Relaxed structures: Cd3Hg2ZnTe6

One point defect at a time was put into Cd3Hg2ZnTe6: Cd-on-Te antisite (site 1 of 6); Hg vacancy (site 2 of 2); Te interstitial. The perfect cell has 24 atoms. Its lattice was held, and the atoms relaxed.

Cd3Hg2ZnTe6 (Pm), relaxed in r2SCAN (VASP):
{"group": "Pm", "cell": {"a": 7.942, "b": 4.586, "c": 11.254, "beta": 90.12}, "sites": [["Cd", "1a", 0.4961, 0, 0.0023], ["Cd", "1b", 0.0028, 0.5, 0.9921], ["Cd", "1b", 0.3323, 0.5, 0.3417], ["Hg", "1a", 0.8386, 0, 0.3341], ["Hg", "1b", 0.6637, 0.5, 0.6649], ["Te", "1a", 0.1677, 0, 0.9025], ["Te", "1a", 0.499, 0, 0.2544], ["Te", "1a", 0.8478, 0, 0.5864], ["Te", "1b", 0.0043, 0.5, 0.2439], ["Te", "1b", 0.317, 0.5, 0.5932], ["Te", "1b", 0.6643, 0.5, 0.9179], ["Zn", "1a", 0.1662, 0, 0.6665]]}

Cd3Hg2ZnTe6 (Pm), relaxed in PBEsol (VASP):
{"group": "Pm", "cell": {"a": 7.865, "b": 4.546, "c": 11.148, "beta": 90.08}, "sites": [["Cd", "1a", 0.0031, 0, 0.9925], ["Cd", "1a", 0.3323, 0, 0.3417], ["Cd", "1b", 0.4956, 0.5, 0.0022], ["Hg", "1a", 0.6645, 0, 0.6654], ["Hg", "1b", 0.8382, 0.5, 0.3338], ["Te", "1a", 0.0042, 0, 0.2442], ["Te", "1a", 0.3179, 0, 0.5932], ["Te", "1a", 0.6643, 0, 0.9182], ["Te", "1b", 0.1674, 0.5, 0.9025], ["Te", "1b", 0.4987, 0.5, 0.2542], ["Te", "1b", 0.8473, 0.5, 0.5862], ["Zn", "1b", 0.1666, 0.5, 0.6657]]}

A neutral Cd-on-Te antisite (site 1 of 6) in Cd3Hg2ZnTe6 (Pm), 24-atom cell, relaxed in r2SCAN (VASP):
24
Lattice="-7.9421 -4.5856 0.0085 7.9421 -4.5856 -0.0085 -0.012 4.5856 11.2542" pbc="T T T"
Cd 3.663 -2.293 0.282
Te -1.531 -6.878 0.915
Te 2.47 -4.715 0.945
Te -5.472 -4.456 0.954
Te -1.395 -2.293 1.031
Zn -1.403 -6.878 3.623
Zn -1.434 -2.293 3.717
Hg 2.344 -4.765 3.811
Hg 2.344 0.18 3.811
Te -2.714 -4.589 4.411
Te -2.714 0.003 4.411
Te 1.078 -2.293 4.586
Te -7.026 -2.293 4.921
Cd 5.501 -0.325 7.166
Cd -2.441 0.325 7.175
Hg 0.984 -2.293 7.431
Te 3.839 -2.293 8.3
Te 0.113 -4.798 8.372
Cd -2.498 -2.293 8.403
Te 0.113 0.212 8.372
Hg -5.502 -2.293 8.95
Cd 3.966 -2.293 11.139
Cd -0.185 -0.008 11.167
Cd 7.757 0.008 11.159

A neutral Cd-on-Te antisite (site 1 of 6) in Cd3Hg2ZnTe6 (Pm), 24-atom cell, relaxed in PBEsol (VASP):
24
Lattice="-7.8653 -4.5456 0.0058 7.8653 -4.5456 -0.0058 -0.0082 4.5456 11.148" pbc="T T T"
Cd 3.669 -2.273 0.164
Te -1.497 -6.818 0.91
Te 2.454 -4.645 0.918
Te -5.411 -4.447 0.924
Te -1.391 -2.273 1.021
Zn 6.476 -2.273 3.616
Zn -1.434 -2.273 3.687
Hg 2.327 -4.705 3.759
Hg 2.327 0.159 3.759
Te -2.7 -4.547 4.379
Te -2.7 0.002 4.379
Te 1.063 -2.273 4.544
Te -6.936 -2.273 4.889
Cd 5.415 -0.283 7.127
Cd -2.45 0.283 7.133
Hg 1.009 -2.273 7.369
Te 3.796 -2.273 8.234
Te 0.114 -4.773 8.276
Te 0.114 0.227 8.276
Cd -2.414 -2.273 8.483
Hg -5.484 -2.273 8.773
Cd 3.911 -2.273 11.05
Cd 7.688 0.001 11.048
Cd -0.178 -0.001 11.053

A neutral Hg vacancy (site 2 of 2) in Cd3Hg2ZnTe6 (Pm), 24-atom cell, relaxed in r2SCAN (VASP):
23
Lattice="-7.9421 -4.5856 0.0085 7.9421 -4.5856 -0.0085 -0.012 4.5856 11.2542" pbc="T T T"
Cd -3.997 -6.772 0.028
Cd -3.997 -2.4 0.028
Cd -7.825 -4.586 0.126
Cd -0.009 -4.586 0.11
Te 2.689 -4.586 0.946
Te -1.329 -6.896 1.095
Te -1.329 -2.275 1.095
Te -5.259 -4.586 1.258
Zn -1.304 -6.799 3.803
Hg 2.531 -4.586 3.842
Zn -1.304 -2.372 3.803
Te -2.599 -4.586 4.543
Te -6.685 -2.441 4.562
Te 1.257 -2.145 4.554
Te -2.55 0 4.552
Hg -6.677 -2.285 7.338
Hg 1.265 -2.301 7.33
Cd -2.639 -4.586 7.357
Cd -2.648 0 7.387
Te -3.993 -2.293 8.417
Te 3.95 -2.293 8.409
Te -0.008 -4.586 8.495
Te -0.022 0 8.495

A neutral Hg vacancy (site 2 of 2) in Cd3Hg2ZnTe6 (Pm), 24-atom cell, relaxed in PBEsol (VASP):
23
Lattice="-7.8653 -4.5456 0.0058 7.8653 -4.5456 -0.0058 -0.0082 4.5456 11.148" pbc="T T T"
Cd -3.969 -6.697 0.037
Cd -3.969 -2.394 0.037
Cd -7.745 -4.546 0.11
Cd -0.016 -4.546 0.101
Te 2.661 -4.546 0.935
Te -1.32 -6.839 1.083
Te -1.32 -2.252 1.083
Te -5.221 -4.546 1.309
Zn -1.278 -6.734 3.778
Hg 2.505 -4.546 3.802
Zn -1.278 -2.357 3.778
Te -2.61 -4.546 4.485
Te -6.594 -2.446 4.498
Te 1.271 -2.099 4.492
Te -2.526 0 4.501
Cd -2.61 -4.546 7.283
Hg -6.602 -2.271 7.262
Hg 1.263 -2.275 7.256
Cd -2.625 0 7.311
Te -3.952 -2.273 8.345
Te 3.914 -2.273 8.339
Te 0.001 -4.546 8.402
Te -0.021 0 8.408

A neutral Te interstitial in Cd3Hg2ZnTe6 (Pm), 24-atom cell, relaxed in r2SCAN (VASP) (doubtful: the cell, or its vacuum, may be too small for this result):
25
Lattice="-7.9421 -4.5856 0.0085 7.9421 -4.5856 -0.0085 -0.012 4.5856 11.2542" pbc="T T T"
Cd 0.056 -4.582 0.06
Te -5.043 -4.584 0.256
Te 2.812 -4.589 0.845
Te -1.09 -6.903 1.152
Te -1.105 -2.275 1.166
Hg -5.164 -4.557 2.92
Hg 3.246 -4.706 3.608
Zn -1.106 -6.723 3.805
Zn -1.093 -2.436 3.839
Te -2.565 -4.579 4.265
Te -2.124 0.004 4.592
Te 1.24 -2.911 4.948
Te 1.19 -6.169 4.989
Te 1.439 0.038 5.229
Cd 3.973 -0.016 6.673
Cd -2.523 0.017 7.404
Hg 1.123 -2.679 7.908
Hg -6.718 -1.896 8.019
Te -3.959 -2.284 8.304
Te 3.913 -2.328 8.285
Te 0.067 0.001 8.529
Te -0.721 -4.621 8.56
Cd -3.613 -2.444 11.138
Cd 4.333 -2.134 11.096
Cd -7.875 -0.012 11.243

A neutral Te interstitial in Cd3Hg2ZnTe6 (Pm), 24-atom cell, relaxed in PBEsol (VASP) (doubtful: the cell, or its vacuum, may be too small for this result):
25
Lattice="-7.8653 -4.5456 0.0058 7.8653 -4.5456 -0.0058 -0.0082 4.5456 11.148" pbc="T T T"
Cd 0.061 -4.545 0.046
Te -4.997 -4.548 0.231
Te 2.785 -4.551 0.842
Te -1.07 -6.843 1.142
Te -1.085 -2.258 1.146
Hg -5.141 -4.526 2.889
Hg 3.255 -4.614 3.578
Zn -1.085 -6.659 3.781
Zn -1.075 -2.42 3.795
Te -2.558 -4.539 4.211
Te -2.051 0.004 4.561
Te 1.234 -2.924 4.92
Te 1.2 -6.099 4.953
Te 1.416 0.031 5.214
Cd 3.943 -0.012 6.623
Cd -2.492 0.011 7.347
Hg 1.1 -2.667 7.839
Hg -6.685 -1.871 7.908
Te -3.933 -2.256 8.233
Te 3.875 -2.313 8.215
Te 0.094 0.002 8.425
Te -0.775 -4.574 8.467
Cd -3.569 -2.426 11.038
Cd -3.57 2.425 11.008
Cd -7.798 -0.01 11.112
